Relaxed structures: WMoO6

In WMoO6, every Mo atom was replaced by S, Cr or Te. Each began in the structure of WMoO6, and the atoms and the lattice relaxed within its symmetry.

WCrO6 (P4212), held on the lattice of WMoO6, relaxed in PBEsol (VASP) (doubtful):
{"group": "P42_12", "cell": {"a": 5.212, "c": 7.941}, "sites": [["Cr", "2c", 0, 0.5, 0.9667], ["O", "2c", 0, 0.5, 0.2417], ["O", "2c", 0, 0.5, 0.7646], ["O", "4e", 0.2498, 0.2498, 0], ["O", "4f", 0.2052, 0.7948, 0.5], ["W", "2c", 0, 0.5, 0.459]]}
